Relaxed structures: Mg2SiSe6S

In a sheet of Mg2SiSe6S, every Si atom was replaced by Ge or Sn. Each began in the structure of Mg2SiSe6S, and the atoms and the in-plane lattice relaxed within its symmetry.

A sheet of Mg2SiSe6S, unstable to distortion according to a learned potential, relaxed in PBE (VASP):
10
Lattice="6.773 0 0 -3.3865 5.8656 0 0 0 16.4585" pbc="T T F"
Se 2.407 0.111 6.488
Se 5.473 2.029 6.488
Se 2.279 3.726 6.488
Mg 0 0 7.272
Si 3.387 1.955 7.442
Mg 0 3.91 7.798
S 3.387 1.955 9.617
Se 0.789 2.665 10.084
Se -1.473 3.85 10.084
Se 0.685 5.216 10.084

A sheet of Mg2GeSe6S, unstable to distortion according to a learned potential, relaxed in PBE (VASP):
10
Lattice="6.834 0 0 -3.417 5.9184 0 0 0 16.621" pbc="T T F"
Se 2.433 0.038 6.476
Se 5.584 2.088 6.476
Se 2.233 3.792 6.476
Mg 0 0 7.166
Ge 3.417 1.973 7.467
Mg 0 3.946 7.871
S 3.417 1.973 9.747
Se 0.823 2.719 10.154
Se -1.474 3.847 10.154
Se 0.651 5.272 10.154

A sheet of Mg2SnSe6S, unstable to distortion according to a learned potential, relaxed in PBE (VASP):
10
Lattice="6.9881 0 0 -3.4941 6.0519 0 0 0 16.6792" pbc="T T F"
Se -1.165 2.178 6.449
Se 2.191 3.954 6.449
Se -1.026 5.972 6.449
Mg 0 0 6.953
Sn 3.494 2.017 7.508
Mg 0 4.035 7.936
S 3.494 2.017 9.95
Se 0.849 2.836 10.24
Se -1.462 3.899 10.24
Se 0.613 5.369 10.24
